Relaxed structures: Hf

Biaxial strain was applied to pure Hf in the (10-10) plane. Positive strain is tensile. The atoms and the rest of the lattice relaxed, so that the only stress is the imposed one.

Hf (P63/mmc), relaxed in rMS-RPBEl (VASP):
{"group": "P6_3/mmc", "cell": {"a": 3.184, "c": 5.019}, "sites": [["Hf", "2c", "1/3", "2/3", 0.25]]}

Hf (P63/mmc), relaxed in HSE06 (our DFT code):
{"group": "P6_3/mmc", "cell": {"a": 3.218, "c": 5.081}, "sites": [["Hf", "2c", "1/3", "2/3", 0.25]]}

Hf (P63/mmc), relaxed in HSEsol (our DFT code):
{"group": "P6_3/mmc", "cell": {"a": 3.187, "c": 5.024}, "sites": [["Hf", "2c", "1/3", "2/3", 0.25]]}

Hf (P63/mmc), -1% biaxial strain in the (10-10) plane, relaxed in r2SCAN (our DFT code):
{"group": "Cmcm", "cell": {"a": 3.167, "b": 5.581, "c": 4.989}, "sites": [["Hf", "4c", 0, 0.3355, 0.75]]}

Hf (P63/mmc), -1% biaxial strain in the (10-10) plane, relaxed in PBEsol (our DFT code):
{"group": "Cmcm", "cell": {"a": 3.128, "b": 5.513, "c": 4.947}, "sites": [["Hf", "4c", 0, 0.3352, 0.75]]}

Hf (P63/mmc), -1% biaxial strain in the (10-10) plane, relaxed in optB88-vdW (VASP):
{"group": "Cmcm", "cell": {"a": 3.153, "b": 5.558, "c": 4.98}, "sites": [["Hf", "4c", 0, 0.3351, 0.75]]}

Hf (P63/mmc), -1% biaxial strain in the (10-10) plane, relaxed in HSE06 (our DFT code):
{"group": "Cmcm", "cell": {"a": 3.186, "b": 5.617, "c": 5.031}, "sites": [["Hf", "4c", 0, 0.3361, 0.75]]}

Hf (P63/mmc), -1% biaxial strain in the (10-10) plane, relaxed in HSEsol (our DFT code):
{"group": "Cmcm", "cell": {"a": 3.156, "b": 5.567, "c": 4.974}, "sites": [["Hf", "4c", 0, 0.3362, 0.75]]}

Hf (P63/mmc), -0.5% biaxial strain in the (10-10) plane, relaxed in r2SCAN (our DFT code):
{"group": "Cmcm", "cell": {"a": 3.183, "b": 5.561, "c": 5.014}, "sites": [["Hf", "4c", 0, 0.3345, 0.75]]}

Hf (P63/mmc), -0.5% biaxial strain in the (10-10) plane, relaxed in PBEsol (our DFT code):
{"group": "Cmcm", "cell": {"a": 3.144, "b": 5.492, "c": 4.972}, "sites": [["Hf", "4c", 0, 0.3342, 0.75]]}

Hf (P63/mmc), -0.5% biaxial strain in the (10-10) plane, relaxed in optB88-vdW (VASP):
{"group": "Cmcm", "cell": {"a": 3.169, "b": 5.537, "c": 5.005}, "sites": [["Hf", "4c", 0, 0.3341, 0.75]]}

Hf (P63/mmc), -0.5% biaxial strain in the (10-10) plane, relaxed in HSE06 (our DFT code):
{"group": "Cmcm", "cell": {"a": 3.202, "b": 5.595, "c": 5.056}, "sites": [["Hf", "4c", 0, 0.3347, 0.75]]}

Hf (P63/mmc), -0.5% biaxial strain in the (10-10) plane, relaxed in HSEsol (our DFT code):
{"group": "Cmcm", "cell": {"a": 3.172, "b": 5.543, "c": 4.999}, "sites": [["Hf", "4c", 0, 0.3348, 0.75]]}

Hf (P63/mmc), +0.5% biaxial strain in the (10-10) plane, relaxed in r2SCAN (our DFT code):
{"group": "Cmcm", "cell": {"a": 3.215, "b": 5.521, "c": 5.065}, "sites": [["Hf", "4c", 0, 0.3322, 0.75]]}

Hf (P63/mmc), +0.5% biaxial strain in the (10-10) plane, relaxed in PBEsol (our DFT code):
{"group": "Cmcm", "cell": {"a": 3.176, "b": 5.454, "c": 5.022}, "sites": [["Hf", "4c", 0, 0.3325, 0.75]]}

Hf (P63/mmc), +0.5% biaxial strain in the (10-10) plane, relaxed in optB88-vdW (VASP):
{"group": "Cmcm", "cell": {"a": 3.201, "b": 5.497, "c": 5.056}, "sites": [["Hf", "4c", 0, 0.3326, 0.75]]}

Hf (P63/mmc), +0.5% biaxial strain in the (10-10) plane, relaxed in HSE06 (our DFT code):
{"group": "Cmcm", "cell": {"a": 3.234, "b": 5.554, "c": 5.107}, "sites": [["Hf", "4c", 0, 0.3321, 0.75]]}

Hf (P63/mmc), +0.5% biaxial strain in the (10-10) plane, relaxed in HSEsol (our DFT code):
{"group": "Cmcm", "cell": {"a": 3.203, "b": 5.499, "c": 5.05}, "sites": [["Hf", "4c", 0, 0.332, 0.75]]}

Hf (P63/mmc), +1% biaxial strain in the (10-10) plane, relaxed in r2SCAN (our DFT code):
{"group": "Cmcm", "cell": {"a": 3.231, "b": 5.501, "c": 5.09}, "sites": [["Hf", "4c", 0, 0.3312, 0.75]]}

Hf (P63/mmc), +1% biaxial strain in the (10-10) plane, relaxed in PBEsol (our DFT code):
{"group": "Cmcm", "cell": {"a": 3.191, "b": 5.435, "c": 5.047}, "sites": [["Hf", "4c", 0, 0.3316, 0.75]]}

Hf (P63/mmc), +1% biaxial strain in the (10-10) plane, relaxed in optB88-vdW (VASP):
{"group": "Cmcm", "cell": {"a": 3.217, "b": 5.478, "c": 5.081}, "sites": [["Hf", "4c", 0, 0.3318, 0.75]]}

Hf (P63/mmc), +1% biaxial strain in the (10-10) plane, relaxed in rMS-RPBEl (VASP):
{"group": "Cmcm", "cell": {"a": 3.216, "b": 5.479, "c": 5.07}, "sites": [["Hf", "4c", 0, 0.3317, 0.75]]}

Hf (P63/mmc), +1% biaxial strain in the (10-10) plane, relaxed in TPSS (VASP):
{"group": "Cmcm", "cell": {"a": 3.209, "b": 5.466, "c": 5.07}, "sites": [["Hf", "4c", 0, 0.3315, 0.75]]}

Hf (P63/mmc), +1% biaxial strain in the (10-10) plane, relaxed in HSE06 (our DFT code):
{"group": "Cmcm", "cell": {"a": 3.25, "b": 5.536, "c": 5.132}, "sites": [["Hf", "4c", 0, 0.3311, 0.75]]}

Hf (P63/mmc), +1% biaxial strain in the (10-10) plane, relaxed in HSEsol (our DFT code):
{"group": "Cmcm", "cell": {"a": 3.219, "b": 5.48, "c": 5.075}, "sites": [["Hf", "4c", 0, 0.3309, 0.75]]}

Hf (P63/mmc), +1% biaxial strain in the (10-10) plane, other dimensions held, relaxed in r2SCAN (our DFT code):
{"group": "Cmcm", "cell": {"a": 3.231, "b": 5.541, "c": 5.09}, "sites": [["Hf", "4c", 0, 0.3321, 0.75]]}

Hf (P63/mmc), +1% biaxial strain in the (10-10) plane, other dimensions held, relaxed in PBEsol (our DFT code):
{"group": "Cmcm", "cell": {"a": 3.191, "b": 5.473, "c": 5.047}, "sites": [["Hf", "4c", 0, 0.3323, 0.75]]}

Hf (P63/mmc), +1% biaxial strain in the (10-10) plane, other dimensions held, relaxed in optB88-vdW (VASP):
{"group": "Cmcm", "cell": {"a": 3.217, "b": 5.517, "c": 5.081}, "sites": [["Hf", "4c", 0, 0.3324, 0.75]]}

Hf (P63/mmc), +1% biaxial strain in the (10-10) plane, other dimensions held, relaxed in HSE06 (our DFT code):
{"group": "Cmcm", "cell": {"a": 3.25, "b": 5.573, "c": 5.132}, "sites": [["Hf", "4c", 0, 0.332, 0.75]]}

Hf (P63/mmc), +1% biaxial strain in the (10-10) plane, other dimensions held, relaxed in HSEsol (our DFT code):
{"group": "Cmcm", "cell": {"a": 3.219, "b": 5.521, "c": 5.075}, "sites": [["Hf", "4c", 0, 0.3319, 0.75]]}
